CaAgCrF6 (P-31c)

The starting structure is that of LiCaGaF6 (P-31c), with Ga replaced by Cr, and Li replaced by Ag.

Method
VASP relaxed the atoms and the lattice in PBE+U, with PBE PAW potentials (F, Ca_pv, Cr_pv, Ag), a 520 eV cutoff, Gaussian smearing of 0.05 eV, U = 3.7 eV on Cr d and 5×5×3 k-points along the computed cell's own vectors. r2SCAN was run once at that geometry, with no U, from the same starting spins. Its potential for Cr has the 3p shell in the core. The spins are collinear and spin–orbit coupling is left out, so no moment has an orbital part. An atom's moment is the part within a sphere round it, so the atoms' moments needn't add up to the cell's. In a test, such moments on V to Ni lay typically 0.2 to 0.4 μB from measured ordered moments. In a test, a search of spin orders like the one below ended with antiparallel spins for three in four known antiferromagnets, and with parallel ones for seven in eight ferromagnets.

Computing times, on virtual CPUs of a shared Intel Xeon server
Method | k-points | Work | Runs | Total CPU time
PBE+U (VASP) | 5×5×3 | 1 cell of 18 atoms, relaxed | 3 | 46 min
r2SCAN (VASP) | 5×5×3 | 1 cell of 18 atoms, fixed geometry | 1 | 86 min
A total includes any relaxation, mostly from another method's geometry, and further runs for band edges, spin states, other properties or references, whose cells and meshes can differ.

The PBE+U formation energy is against the pure elements, each relaxed by the same method but with no U on Cr. It includes the fitted corrections of Wang et al. (2021) that the Materials Project uses: −0.462 eV for each F and −1.999 eV for each Cr. In a test on known compounds, such values lay typically 0.05 eV per atom from measured enthalpies, and over 0.18 in one case of ten. It doesn't show whether the crystal is stable against other compounds.

Structure
The crystal is trigonal, P-31c (No. 163), with a = 5.689 Å, c = 9.503 Å. These and the sites are of the conventional cell, and the computed one has 18 atoms.

Element | Site | Position | Spin moment in PBE+U (μB) | Spin moment in r2SCAN (μB)
F | 12i | 0.3719, 0.0670, 0.1308 | 0.00 | 0.01
Ca | 2b | 0, 0, 0 | 0.00 | 0.00
Cr | 2d | 2/3, 1/3, 1/4 | 2.91 | 2.87
Ag | 2c | 1/3, 2/3, 1/4 | 0.00 | 0.00

Results
Net spin moment of the 18-atom cell: PBE+U gives 6.00 μB, r2SCAN gives 6.00 μB
Formation energy: PBE+U gives −3.036 eV/atom
Volume: PBE+U gives 14.80 Å³ per atom

In PBE+U the state given has parallel spins, and a gap at the computed k-points. Its spins started with sizes of 4 μB on Cr. The crystal was first relaxed from a start with parallel spins, and one other pattern of signs was then tried at that geometry. The first state is the one given. The other had antiparallel spins that cancel, and lay within 1 meV per atom of Cr of it, above or below. So small a difference leaves the true order open. The relaxation kept the symmetry of the atoms and their starting spins. Any distortions of under 0.02 Å were then averaged out.